Relaxed structures: Mg5Cd2O7

Biaxial strain was applied to Mg5Cd2O7 in the (001) plane. Positive strain is tensile. The atoms and the rest of the lattice relaxed, so that the only stress is the imposed one.

Mg5Cd2O7 (I4/mmm), -3% biaxial strain in the (001) plane, relaxed in PBE (VASP):
{"group": "I4/mmm", "cell": {"a": 3.063, "c": 31.952}, "sites": [["Cd", "4e", 0, 0, 0.1415], ["Mg", "2a", 0, 0, 0], ["Mg", "4e", 0, 0, 0.2836], ["Mg", "4e", 0, 0, 0.4337], ["O", "2b", 0, 0, 0.5], ["O", "4e", 0, 0, 0.0654], ["O", "4e", 0, 0, 0.2177], ["O", "4e", 0, 0, 0.3586]]}

Mg5Cd2O7 (I4/mmm), -1.5% biaxial strain in the (001) plane, relaxed in PBE (VASP):
{"group": "I4/mmm", "cell": {"a": 3.11, "c": 31.466}, "sites": [["Cd", "4e", 0, 0, 0.1416], ["Mg", "2a", 0, 0, 0], ["Mg", "4e", 0, 0, 0.284], ["Mg", "4e", 0, 0, 0.4332], ["O", "2b", 0, 0, 0.5], ["O", "4e", 0, 0, 0.0657], ["O", "4e", 0, 0, 0.2176], ["O", "4e", 0, 0, 0.3585]]}

Mg5Cd2O7 (I4/mmm), +1.5% biaxial strain in the (001) plane, relaxed in PBE (VASP):
{"group": "I4/mmm", "cell": {"a": 3.205, "c": 30.634}, "sites": [["Cd", "4e", 0, 0, 0.1419], ["Mg", "2a", 0, 0, 0], ["Mg", "4e", 0, 0, 0.2847], ["Mg", "4e", 0, 0, 0.4322], ["O", "2b", 0, 0, 0.5], ["O", "4e", 0, 0, 0.0662], ["O", "4e", 0, 0, 0.2176], ["O", "4e", 0, 0, 0.3583]]}

Mg5Cd2O7 (I4/mmm), +3% biaxial strain in the (001) plane, relaxed in PBE (VASP):
{"group": "I4/mmm", "cell": {"a": 3.252, "c": 30.278}, "sites": [["Cd", "4e", 0, 0, 0.142], ["Mg", "2a", 0, 0, 0], ["Mg", "4e", 0, 0, 0.285], ["Mg", "4e", 0, 0, 0.4318], ["O", "2b", 0, 0, 0.5], ["O", "4e", 0, 0, 0.0664], ["O", "4e", 0, 0, 0.2176], ["O", "4e", 0, 0, 0.3583]]}

Mg5Cd2O7 (I4/mmm), +3% biaxial strain in the (001) plane, other dimensions held, relaxed in PBE (VASP):
{"group": "I4/mmm", "cell": {"a": 3.252, "c": 31.029}, "sites": [["Cd", "4e", 0, 0, 0.1418], ["Mg", "2a", 0, 0, 0], ["Mg", "4e", 0, 0, 0.2845], ["Mg", "4e", 0, 0, 0.4325], ["O", "2b", 0, 0, 0.5], ["O", "4e", 0, 0, 0.066], ["O", "4e", 0, 0, 0.2176], ["O", "4e", 0, 0, 0.3584]]}
